Computed properties of CeLaTa2SeS (P4mm)

CeLaTa2SeS was built from CeLaTa2Te2 (P4mm; itself made from LaSbTe by substitution) by replacing Te by S, then making a 1 + 1 superlattice of S and Se (100) planes (on the ordered crystal's own axes).

We optimised the atoms and lattice with plane-wave PBE in VASP, keeping the symmetry. For comparison we relaxed it with the machine-learned potential SevenNet-l3i5 and MS2 (GPAW).

Computing times, on virtual CPUs of a shared server
Method | k-points | One run
PBE (VASP) | 10×10×4 | not given
MS2 (GPAW) | 10×10×4 | 24 min on 8 CPUs
SevenNet-l3i5 | n/a | under 1 s on 1 CPU
One run is the wall time to compute the 6-atom cell from scratch, at fixed geometry with those k-points, plus any analysis of its bands, orbitals and charges, which differs between methods.

A machine-learned potential finds that this structure, once disturbed, distorts and gains at least 60 meV per atom. The density of states is a broadened average over interpolated bands, and can be 20% or more from the value at the Fermi level itself. The formation energy's elemental references include the S8 molecule. The k-mesh alone can make changes of about 3% in the density of states, so its trend here is hardly resolved.

Property | Method and value
Formation energy (eV/atom) | PBE gives −0.688, SevenNet-l3i5 gives −0.705, MS2 gives −0.691
Volume per atom (Å³) | PBE gives 25.20, SevenNet-l3i5 gives 25.17, MS2 gives 24.58
Density of states within 0.4 eV of E_F (states/eV per atom) | PBE gives 1.50, MS2 gives 1.26

It has no band gap in PBE, and the states at the Fermi level are mainly Ce f and Ta d.

At 0 K, PBE in the program GPAW finds no imaginary vibration at the zone centre, though SevenNet-l3i5 finds it unstable against strain.

data_CeLaTa2SeS
_symmetry_space_group_name_H-M 'P4mm'
_symmetry_Int_Tables_number 99
_cell_length_a 3.925
_cell_length_b 3.925
_cell_length_c 9.813
_cell_angle_alpha 90
_cell_angle_beta 90
_cell_angle_gamma 90
loop_
_atom_site_label
_atom_site_fract_x
_atom_site_fract_y
_atom_site_fract_z
Se1 0 0 0.3846
S1 0.5 0.5 0.7659
La1 0.5 0.5 0.26
Ce1 0 0 0.6898
Ta1 0 0.5 0.9499